Orthorhombic Co3PdFe from first principles

This crystal was modelled from Co3PdNi (Cmcm; itself made from Co by substitution) by replacing Ni by Fe.

Method
PBEsol: plane-wave DFT (our DFT code), gave the structure
HSE06: hybrid DFT (our DFT code), at the PBEsol geometry
MACE-MPA-0: machine-learned potential, relaxed for itself

Computing times, on virtual CPUs of a shared AMD EPYC server
Method | k-points | One run
PBEsol (our DFT code) | 12×8×12 | 2.4 min on 4 CPUs
r2SCAN (VASP) | 12×8×12 | not given
HSE06 (our DFT code) | 11×8×11 | 3.1 min on 16 CPUs
MACE-MPA-0 | n/a | under 1 s on 1 CPU
PBEsol+DMFT (w2dynamics) | 14×8×14 | not given
One run is the wall time to compute the 10-atom cell from scratch, at fixed geometry with those k-points, plus any analysis of its bands, orbitals and charges, which differs between methods. DMFT's k-points and times are for primitive cells, which can have fewer atoms, and one run covers its bands and all the iterations of its loop.

HSE06 tends to make a metal's bands too wide and its moments too large, so a GGA is often nearer to measurement. Bulk Co3PdFe was computed with parallel spins. At its relaxed geometry under PBEsol, the lower of two antiparallel starts ends within 15 meV per magnetic atom, so the true order is left open. The k-mesh alone can make changes of about 3% in the density of states, so its trend here is hardly resolved.

Structure
The crystal is orthorhombic (Cmcm). Its primitive cell in extended XYZ format, in Å:
10
Lattice="2.5665 0 0 0 0 4.0828 1.2833 -11.0442 0" pbc="T T T"
Co 1.283 -8.288 3.062
Co 2.567 -2.756 1.021
Co 2.567 -1.345 3.062
Co 1.283 -0.72 1.021
Co 2.567 -10.324 3.062
Co 1.283 -9.699 1.021
Fe 2.567 -7.576 1.021
Fe 1.283 -3.469 3.062
Pd 2.567 -6.048 3.062
Pd 1.283 -4.997 1.021

Properties
Property | PBEsol | HSE06 | MACE-MPA-0
Formation energy (eV/atom) | 0.061 | n/a | 0.043
Spin moment per atom (μB) | 1.58 | 1.84 | n/a
Volume per atom (Å³) | 11.57 | n/a | 12.33
Bulk modulus (GPa) | n/a | n/a | 167

It has no band gap in PBEsol, and the states at the Fermi level are mainly Co d. It has none in HSE06 either. Dynamical mean-field theory (PBEsol+DMFT in w2dynamics; U = 7.3 eV and J = 0.88 eV on Co d; U = 6.6 eV and J = 0.82 eV on Fe d; U = 5.1 eV and J = 0.7 eV on Pd d) describes the paramagnet at 600 K. Such results depend on U and J. The paramagnet is a bad metal, in which d electrons of Fe scatter too strongly to form quasiparticles, so it has no mass enhancement. It has unscreened d moments of up to 2.3 μB.

Stability
At 0 K, MACE-MPA-0 finds no imaginary vibration in a supercell of 80 atoms. In PBEsol it is unstable against its elements.